Relaxed structures from a DFT study of interstitial Cl in AlN (P63mc)

They can include metastable forms and reference structures, such as a clean host or a free molecule. Learned potentials proposed many of the starting structures, and made any amorphous part.

A periodic cell (Al32ClN32, net moment 1 μB), relaxed in DD-RSH-CAM:
65
Lattice="7.7677 2.6908 -4.9791 -1.5535 8.0724 -4.9791 7.7677 2.6908 4.9791" pbc="T T T"
Cl 5.146 10.13 -8.935
N 7.798 9.844 -8.006
Al 3.014 8.927 -7.258
Al 6.282 8.934 -7.254
N 4.589 9.818 -6.989
N 10.846 11.655 -5.754
N 4.671 6.296 -5.569
N 7.81 6.265 -5.564
N 9.384 8.975 -5.551
N 3.011 8.924 -5.335
N 6.335 8.926 -5.332
Al 7.73 4.457 -4.996
Al 6.254 7.106 -4.96
Al 9.336 7.188 -4.97
Al 4.674 9.879 -5.012
Al 7.872 9.901 -4.956
Al 10.914 9.936 -4.998
Al 3.107 7.117 -4.937
N 1.588 4.488 -3.072
N 4.706 4.462 -3.068
N 10.807 4.533 -3.079
N 3.127 7.108 -3.079
N 6.238 7.091 -3.108
N 9.322 7.198 -3.073
N 12.351 7.257 -3.105
N 7.867 9.92 -3.099
N 10.895 9.93 -3.069
N 14.007 9.908 -3.063
N 7.75 4.488 -3.031
N 4.67 9.881 -2.998
Al 2.999 8.914 -2.673
Al 6.36 8.9 -2.723
Al 0.04 3.611 -2.478
Al 3.137 3.586 -2.494
Al 9.308 3.588 -2.472
Al 1.586 6.259 -2.46
Al 4.688 6.267 -2.482
Al 7.794 6.275 -2.469
Al 10.866 6.307 -2.467
Al 9.359 8.981 -2.48
Al 12.436 9.021 -2.483
Al 6.209 3.65 -2.276
Al 4.689 9.883 -1.016
N 13.97 6.417 -0.867
N 6.338 8.899 -0.868
N 1.531 0.886 -0.579
N 3.117 3.595 -0.597
N 9.354 3.602 -0.584
N 4.682 6.324 -0.59
N 7.805 6.306 -0.581
N 10.898 6.289 -0.572
N 9.338 8.964 -0.586
N 6.229 3.711 -0.355
Al 3.034 1.823 0.038
Al 7.847 4.547 0.02
Al 10.936 4.488 -0.018
Al 4.614 4.559 0.02
Al 6.245 7.222 -0.036
Al 9.347 7.186 0.012
Al 12.473 7.168 -0.036
Al 7.751 9.841 -0.018
N 7.853 4.547 1.875
N 10.923 4.482 1.913
Al 6.215 3.758 2.255
Al 9.341 3.608 2.5

A periodic cell (Al32ClN32, charge -1), relaxed in DD-RSH-CAM:
65
Lattice="7.7677 2.6908 -4.9791 -1.5535 8.0724 -4.9791 7.7677 2.6908 4.9791" pbc="T T T"
Cl 5.299 10.223 -9.03
N 7.806 9.845 -7.995
Al 6.225 8.973 -7.254
Al 3.071 8.959 -7.21
N 4.612 9.825 -6.87
N 10.859 11.663 -5.757
N 4.655 6.302 -5.569
N 7.813 6.253 -5.564
N 9.396 8.976 -5.543
N 2.941 8.89 -5.268
N 6.365 8.904 -5.292
Al 7.708 4.435 -4.997
Al 6.255 7.095 -4.968
Al 9.331 7.188 -4.967
Al 4.644 9.859 -5.049
Al 7.877 9.897 -4.957
Al 10.922 9.948 -4.991
Al 3.083 7.104 -4.921
N 4.714 4.445 -3.072
N 1.587 4.486 -3.065
N 10.797 4.545 -3.064
N 3.128 7.09 -3.063
N 6.234 7.064 -3.121
N 9.314 7.207 -3.071
N 12.325 7.271 -3.117
N 7.875 9.929 -3.102
N 10.896 9.949 -3.059
N 14.005 9.918 -3.067
N 7.754 4.494 -3.016
N 4.667 9.877 -3.005
Al 6.362 8.887 -2.779
Al 3 8.914 -2.699
Al 0.032 3.612 -2.475
Al 3.142 3.581 -2.495
Al 9.308 3.588 -2.464
Al 4.692 6.248 -2.482
Al 7.79 6.273 -2.465
Al 10.858 6.315 -2.464
Al 9.359 8.995 -2.474
Al 12.431 9.032 -2.484
Al 1.581 6.258 -2.449
Al 6.217 3.575 -2.278
Al 4.712 9.894 -1.029
N 13.942 6.458 -0.927
N 6.361 8.854 -0.928
N 1.513 0.885 -0.588
N 3.108 3.59 -0.597
N 9.362 3.602 -0.577
N 4.678 6.327 -0.593
N 7.809 6.3 -0.578
N 10.892 6.291 -0.568
N 9.325 8.949 -0.58
N 6.222 3.739 -0.313
Al 7.847 4.544 0.02
Al 10.949 4.488 -0.012
Al 4.604 4.564 0.014
Al 6.246 7.218 -0.046
Al 9.341 7.181 0.018
Al 12.471 7.171 -0.046
Al 7.726 9.836 -0.024
Al 3.004 1.815 0.051
N 10.943 4.48 1.92
N 7.866 4.551 1.873
Al 6.206 3.763 2.199
Al 9.354 3.612 2.498

A periodic cell (Al32ClN32, atomic moments summing to 0.8 μB), relaxed in r2SCAN:
65
Lattice="7.7677 2.6908 -4.9791 -1.5535 8.0724 -4.9791 7.7677 2.6908 4.9791" pbc="T T T"
N 4.64 9.85 -8.052
N 7.688 9.898 -8.053
Al 6.183 8.959 -7.444
N 7.638 6.219 -5.851
N 9.313 8.998 -5.751
N 4.649 6.261 -5.571
N 3.121 8.959 -5.566
N 10.901 11.602 -5.554
N 6.216 8.945 -5.549
Al 4.741 4.487 -4.958
Al 7.768 4.532 -4.992
Al 6.241 7.141 -5.014
Al 4.663 9.839 -4.966
Al 7.796 9.81 -4.994
Al 10.836 9.797 -4.997
Al 12.424 12.537 -4.969
Al -0.07 7.229 -4.937
Al 3.16 7.209 -4.936
Cl 9.336 6.628 -3.969
N 4.751 4.509 -3.106
N 6.262 7.145 -3.07
N 12.402 7.13 -3.066
N 3.179 7.193 -3.077
N 4.675 9.834 -3.071
N 7.796 9.823 -3.065
N 10.828 9.813 -3.071
N 13.871 9.891 -3.103
N 1.549 4.471 -3.001
N 7.754 4.498 -3.029
N 10.907 4.473 -3.029
Al 3.242 3.494 -2.738
Al 1.548 6.402 -2.678
Al 6.229 3.561 -2.47
Al 9.315 3.597 -2.474
Al 4.688 6.262 -2.482
Al 6.23 8.942 -2.497
Al 12.385 8.935 -2.484
Al 3.138 8.952 -2.462
Al 10.881 11.618 -2.481
Al 10.93 6.242 -2.275
Al 7.722 6.254 -2.275
Al 9.312 9.069 -2.271
N 9.329 7.261 -1.999
Al 1.553 4.452 -1.019
N 3.234 3.518 -0.874
N 1.549 0.926 -0.575
N 6.212 3.541 -0.583
N 9.324 3.55 -0.585
N 4.634 6.239 -0.59
N 14.011 6.248 -0.587
N 6.212 8.958 -0.601
N 7.666 6.205 -0.347
N 10.975 6.194 -0.347
N 9.309 9.084 -0.343
Al 3.122 1.822 -0.019
Al 4.64 4.436 -0.036
Al 7.755 4.384 0.022
Al 10.896 4.374 0.022
Al 6.125 7.183 0.022
Al 9.319 7.162 -0.034
N 7.76 4.375 1.877
N 10.876 4.368 1.88
Al 7.625 6.191 2.242
Al 6.214 3.541 2.499
Al 9.316 3.558 2.504
